Zr2TiNbN4 (I4/mmm)

The starting structure is that of ZrN (Fm-3m), with 1/4 of the Zr replaced by Ti and 1/4 of the Zr replaced by Nb in one ordered arrangement.

We optimised the atoms and lattice with plane-wave PBEsol in our DFT code, keeping the symmetry. We then ran the hybrid HSE06 (our DFT code) on the result. For comparison we relaxed it with the machine-learned potential SevenNet-0 and r2SCAN (VASP).

Computing times, on virtual CPUs of a shared AMD EPYC server
Method | k-points | One run
PBEsol (our DFT code) | 11×11×11 | 37 s on 1 CPU
r2SCAN (VASP) | 11×11×11 | not given
mBEEF (VASP) | 11×11×11 | not given
HSE06 (our DFT code) | 9×9×9 | 27 s on 8 CPUs
HSE06 (VASP) | 10×10×10 | not given
SevenNet-0 | n/a | under 1 s on 1 CPU
One run is the wall time to compute the 8-atom cell from scratch, at fixed geometry with those k-points, plus any analysis of its bands, orbitals and charges, which differs between methods. HSE06 (VASP) takes its exact exchange from every second k-point along each axis.

HSE06 tends to make a metal's bands too wide and its moments too large, so a GGA is often nearer to measurement. The density of states is a broadened average over interpolated bands, and can be 20% or more from the value at the Fermi level itself.

data_Zr2TiNbN4
_symmetry_space_group_name_H-M 'I4/mmm'
_symmetry_Int_Tables_number 139
_cell_length_a 4.437
_cell_length_b 4.437
_cell_length_c 8.861
_cell_angle_alpha 90
_cell_angle_beta 90
_cell_angle_gamma 90
loop_
_atom_site_label
_atom_site_fract_x
_atom_site_fract_y
_atom_site_fract_z
N1 0 0 0.2439
N2 0 0.5 0
Ti1 0 0 0
Zr1 0 0.5 0.25
Nb1 0 0 0.5

At 0 K, PBEsol finds no imaginary vibration at the zone centre, though SevenNet-0 finds it unstable, with imaginary vibration at the zone centre (down to 80i cm⁻¹).

Property | PBEsol | HSE06 | SevenNet-0 | r2SCAN
Formation energy (eV/atom) | −1.701 | n/a | −1.514 | −1.743
Volume per atom (Å³) | 10.90 | n/a | 11.42 | 11.16
Bulk modulus (GPa) | 289 | n/a | 281 | n/a
Density of states at E_F (states/eV per atom) | 0.43 | 0.36 | n/a | 0.44
Shear modulus (GPa) | 167 | n/a | 94 | n/a
Debye temperature from elasticity (K) | 718 | n/a | 548 | n/a
Highest phonon at Γ (cm⁻¹) | 614 | n/a | 437 | n/a

It has no band gap in PBEsol, and the states at the Fermi level are mainly Ti d, Zr d and Nb d. It has none in HSE06 either.